Relaxed structures: RuNi

Films of RuNi with (11-20) faces were cut to different thicknesses. Each has the bulk's composition, and bare surfaces. The in-plane lattice was held at the bulk's, and all atoms relaxed.

RuNi (P3m1), relaxed in r2SCAN:
{"group": "P3m1", "cell": {"a": 2.639, "c": 12.13}, "sites": [["Ni", "1b", "1/3", "2/3", 0.4221], ["Ni", "1c", "2/3", "1/3", 0.5815], ["Ni", "1c", "2/3", "1/3", 0.9121], ["Ru", "1b", "1/3", "2/3", 0.0837], ["Ru", "1b", "1/3", "2/3", 0.7449], ["Ru", "1c", "2/3", "1/3", 0.2556]]}

RuNi (P3m1), relaxed in PBEsol:
{"group": "P3m1", "cell": {"a": 2.626, "c": 12.122}, "sites": [["Ni", "1b", "1/3", "2/3", 0.4219], ["Ni", "1c", "2/3", "1/3", 0.5816], ["Ni", "1c", "2/3", "1/3", 0.9124], ["Ru", "1b", "1/3", "2/3", 0.0837], ["Ru", "1b", "1/3", "2/3", 0.7452], ["Ru", "1c", "2/3", "1/3", 0.2552]]}

RuNi (P3m1), relaxed in r2SCAN+rVV10:
{"group": "P3m1", "cell": {"a": 2.631, "c": 12.093}, "sites": [["Ni", "1b", "1/3", "2/3", 0.4223], ["Ni", "1c", "2/3", "1/3", 0.5814], ["Ni", "1c", "2/3", "1/3", 0.9121], ["Ru", "1b", "1/3", "2/3", 0.0835], ["Ru", "1b", "1/3", "2/3", 0.7449], ["Ru", "1c", "2/3", "1/3", 0.2558]]}

The (11-20) surface of RuNi (P3m1), 3.9 Å film, spin-polarized, relaxed in r2SCAN:
18
Lattice="12.1309 0 0 0 4.5713 0 0 0 15.6262" pbc="T T F"
Ru 3.063 0.712 6.614
Ru 11.133 0.713 6.57
Ru 9.049 3.842 6.572
Ni 7.013 0.698 6.678
Ni 5.103 3.849 6.671
Ni 1.032 3.89 6.666
Ni 5.099 1.611 7.813
Ru 9.079 1.56 7.813
Ni 1.02 1.661 7.813
Ni 7.027 2.935 7.813
Ru 3.07 2.971 7.813
Ru 11.093 2.997 7.813
Ni 7.013 0.698 8.948
Ru 3.063 0.712 9.012
Ni 5.103 3.849 8.955
Ni 1.032 3.89 8.96
Ru 11.133 0.713 9.056
Ru 9.049 3.842 9.054

The (11-20) surface of RuNi (P3m1), 3.9 Å film, spin-polarized, relaxed in PBEsol:
18
Lattice="12.1218 0 0 0 4.5486 0 0 0 15.6262" pbc="T T F"
Ru 3.053 0.701 6.627
Ru 11.132 0.689 6.589
Ru 9.045 3.847 6.593
Ni 7.02 0.659 6.676
Ni 5.067 3.846 6.669
Ni 1.043 3.894 6.655
Ni 5.091 1.591 7.813
Ru 9.067 1.569 7.813
Ni 1.038 1.654 7.813
Ni 7.01 2.919 7.813
Ru 3.07 2.959 7.813
Ru 11.1 2.973 7.813
Ni 7.02 0.659 8.95
Ru 3.053 0.701 8.999
Ru 11.132 0.689 9.037
Ni 5.067 3.846 8.957
Ru 9.045 3.847 9.033
Ni 1.043 3.894 8.972

The (11-20) surface of RuNi (P3m1), 5.3 Å film, spin-polarized, relaxed in r2SCAN:
24
Lattice="12.1309 0 0 0 4.5713 0 0 0 16.9392" pbc="T T F"
Ru 11.108 0.738 6.511
Ru 9.078 3.824 6.506
Ru 3.051 0.735 6.552
Ni 7.035 0.69 6.72
Ni 1.014 3.88 6.711
Ni 5.106 3.873 6.763
Ru 9.082 1.526 7.803
Ni 1.033 1.576 7.776
Ni 5.079 1.564 7.785
Ru 3.052 3.024 7.775
Ni 7.033 2.968 7.831
Ru 11.115 3.03 7.824
Ni 7.033 0.682 9.109
Ru 11.115 0.744 9.116
Ru 9.082 3.811 9.136
Ru 3.052 0.738 9.164
Ni 5.079 3.849 9.154
Ni 1.033 3.862 9.163
Ni 1.014 1.594 10.228
Ni 5.106 1.587 10.176
Ni 7.035 2.976 10.219
Ru 9.078 1.539 10.433
Ru 3.051 3.021 10.387
Ru 11.108 3.024 10.428

The (11-20) surface of RuNi (P3m1), 5.3 Å film, spin-polarized, relaxed in PBEsol:
24
Lattice="12.1218 0 0 0 4.5486 0 0 0 16.9392" pbc="T T F"
Ru 11.085 0.732 6.554
Ru 9.071 3.803 6.568
Ru 3.074 0.734 6.651
Ni 7.042 0.663 6.731
Ni 5.059 3.841 6.737
Ni 1.036 3.875 6.729
Ru 9.047 1.541 7.8
Ni 1.025 1.596 7.78
Ni 5.099 1.559 7.794
Ru 3.061 2.971 7.774
Ni 7.022 2.969 7.8
Ru 11.11 3.007 7.808
Ni 7.022 0.695 9.14
Ru 11.11 0.732 9.131
Ni 5.099 3.833 9.145
Ru 9.047 3.815 9.139
Ru 3.061 0.697 9.165
Ni 1.025 3.871 9.159
Ni 1.036 1.601 10.211
Ni 5.059 1.566 10.202
Ni 7.042 2.938 10.209
Ru 3.074 3.008 10.288
Ru 9.071 1.529 10.372
Ru 11.085 3.006 10.385

The (11-20) surface of RuNi (P3m1), 6.6 Å film, relaxed in r2SCAN:
30
Lattice="12.1309 0 0 0 4.5713 0 0 0 18.2523" pbc="T T F"
Ru 11.124 0.738 6.534
Ru 9.048 3.813 6.54
Ru 3.07 0.707 6.642
Ni 1.023 3.903 6.726
Ni 7.037 0.664 6.77
Ni 5.088 3.875 6.773
Ru 3.065 2.995 7.745
Ru 9.068 1.534 7.769
Ni 1.027 1.619 7.837
Ni 5.093 1.574 7.833
Ni 7.03 2.962 7.848
Ru 11.1 3.03 7.756
Ni 7.032 0.704 9.126
Ru 3.086 0.81 9.126
Ru 11.127 0.769 9.126
Ni 1.065 3.85 9.126
Ni 5.057 3.825 9.126
Ru 9.047 3.786 9.126
Ni 1.027 1.619 10.415
Ni 5.093 1.574 10.42
Ni 7.03 2.962 10.405
Ru 9.068 1.534 10.484
Ru 3.065 2.995 10.507
Ru 11.1 3.03 10.496
Ni 7.037 0.664 11.482
Ni 1.023 3.903 11.526
Ni 5.088 3.875 11.479
Ru 3.07 0.707 11.611
Ru 11.124 0.738 11.719
Ru 9.048 3.813 11.713

The (11-20) surface of RuNi (P3m1), 6.6 Å film, relaxed in PBEsol:
30
Lattice="12.1218 0 0 0 4.5486 0 0 0 18.2523" pbc="T T F"
Ru 11.115 0.739 6.547
Ru 9.041 3.792 6.552
Ru 3.067 0.708 6.652
Ni 1.023 3.874 6.725
Ni 7.037 0.669 6.764
Ni 5.082 3.851 6.768
Ru 9.062 1.525 7.777
Ni 1.025 1.606 7.84
Ni 5.088 1.561 7.837
Ru 3.065 2.984 7.76
Ru 11.092 3.019 7.766
Ni 7.027 2.954 7.852
Ni 7.027 0.708 9.126
Ru 3.074 0.797 9.126
Ru 11.117 0.765 9.126
Ni 1.058 3.824 9.126
Ni 5.056 3.802 9.126
Ru 9.044 3.771 9.126
Ni 1.025 1.606 10.412
Ni 5.088 1.561 10.416
Ni 7.027 2.954 10.4
Ru 9.062 1.525 10.476
Ru 3.065 2.984 10.493
Ru 11.092 3.019 10.486
Ni 7.037 0.669 11.489
Ni 1.023 3.874 11.527
Ni 5.082 3.851 11.485
Ru 3.067 0.708 11.601
Ru 11.115 0.739 11.705
Ru 9.041 3.792 11.7

The (11-20) surface of RuNi (P3m1), 7.9 Å film, relaxed in r2SCAN:
36
Lattice="12.1309 0 0 0 4.5713 0 0 0 19.5654" pbc="T T F"
Ru 11.117 0.764 6.5
Ru 9.043 3.812 6.526
Ru 3.083 0.727 6.674
Ni 7.035 0.654 6.793
Ni 1.019 3.924 6.76
Ni 5.094 3.865 6.767
Ru 3.076 2.995 7.732
Ru 9.077 1.533 7.76
Ni 1.027 1.631 7.834
Ru 11.089 3.039 7.767
Ni 5.096 1.569 7.88
Ni 7.034 2.96 7.877
Ru 11.119 0.764 9.086
Ru 9.055 3.805 9.112
Ni 7.026 0.711 9.171
Ru 3.072 0.753 9.151
Ni 1.049 3.826 9.161
Ni 5.066 3.808 9.151
Ni 1.049 1.541 10.405
Ni 5.066 1.523 10.414
Ru 3.072 3.039 10.414
Ni 7.026 2.997 10.394
Ru 9.055 1.519 10.453
Ru 11.119 3.05 10.479
Ni 7.034 0.675 11.688
Ni 1.027 3.917 11.731
Ni 5.096 3.855 11.686
Ru 3.076 0.709 11.834
Ru 11.089 0.753 11.799
Ru 9.077 3.819 11.806
Ni 1.019 1.639 12.805
Ni 5.094 1.58 12.798
Ni 7.035 2.94 12.772
Ru 3.083 3.013 12.891
Ru 9.043 1.526 13.04
Ru 11.117 3.049 13.065

The (11-20) surface of RuNi (P3m1), 7.9 Å film, relaxed in PBEsol:
36
Lattice="12.1218 0 0 0 4.5486 0 0 0 19.5654" pbc="T T F"
Ru 11.108 0.76 6.519
Ru 9.039 3.791 6.54
Ru 3.077 0.725 6.684
Ni 7.033 0.66 6.794
Ni 5.086 3.845 6.776
Ni 1.021 3.892 6.76
Ru 9.069 1.523 7.772
Ni 1.025 1.615 7.84
Ru 3.073 2.982 7.752
Ru 11.084 3.025 7.776
Ni 5.09 1.561 7.883
Ni 7.032 2.951 7.881
Ru 11.109 0.76 9.094
Ru 9.052 3.786 9.115
Ru 3.066 0.749 9.152
Ni 7.024 0.712 9.173
Ni 1.044 3.807 9.162
Ni 5.065 3.792 9.158
Ni 1.044 1.532 10.403
Ni 5.065 1.517 10.408
Ru 3.066 3.023 10.413
Ni 7.024 2.986 10.392
Ru 9.052 1.512 10.451
Ru 11.109 3.035 10.472
Ni 7.032 0.677 11.684
Ni 5.09 3.836 11.683
Ni 1.025 3.889 11.725
Ru 3.073 0.708 11.813
Ru 11.084 0.751 11.789
Ru 9.069 3.798 11.793
Ni 1.021 1.618 12.805
Ni 5.086 1.571 12.79
Ni 7.033 2.934 12.772
Ru 3.077 2.999 12.882
Ru 9.039 1.517 13.026
Ru 11.108 3.034 13.046

The (11-20) surface of RuNi (P3m1), 7.9 Å film, relaxed in r2SCAN+rVV10:
36
Lattice="12.0925 0 0 0 4.5578 0 0 0 19.5654" pbc="T T F"
Ru 11.084 0.766 6.503
Ru 9.011 3.798 6.528
Ru 3.074 0.728 6.672
Ni 7.009 0.66 6.795
Ni 5.08 3.846 6.77
Ni 1.017 3.906 6.763
Ru 3.068 2.988 7.74
Ru 9.046 1.527 7.764
Ni 1.025 1.622 7.841
Ru 11.055 3.031 7.772
Ni 5.079 1.562 7.888
Ni 7.011 2.955 7.884
Ru 11.086 0.763 9.088
Ru 9.025 3.794 9.114
Ni 7.003 0.711 9.172
Ru 3.061 0.751 9.153
Ni 1.045 3.815 9.161
Ni 5.052 3.798 9.153
Ni 1.045 1.536 10.404
Ni 5.052 1.519 10.412
Ru 3.061 3.029 10.413
Ni 7.003 2.99 10.393
Ru 9.025 1.515 10.451
Ru 11.086 3.041 10.477
Ni 7.011 0.676 11.681
Ni 5.079 3.841 11.678
Ni 1.025 3.901 11.724
Ru 3.068 0.709 11.825
Ru 11.055 0.752 11.794
Ru 9.046 3.806 11.801
Ni 1.017 1.627 12.803
Ni 5.08 1.567 12.796
Ni 7.009 2.939 12.771
Ru 3.074 3.007 12.893
Ru 9.011 1.519 13.037
Ru 11.084 3.045 13.063
